Relaxed structures: InNbO4

In InNbO4, every In atom was replaced by Sc or Lu. Each began in the structure of InNbO4, and the atoms and the lattice relaxed within its symmetry.

LuNbO4 (P2/c), held on the lattice of InNbO4, relaxed in PBEsol (VASP):
{"group": "P2/c", "cell": {"a": 4.851, "b": 5.797, "c": 5.145, "beta": 91.01}, "sites": [["Lu", "2f", 0.5, 0.3023, 0.75], ["Nb", "2e", 0, 0.1852, 0.25], ["O", "4g", 0.2226, 0.0875, 0.958], ["O", "4g", 0.2548, 0.3902, 0.4004]]}
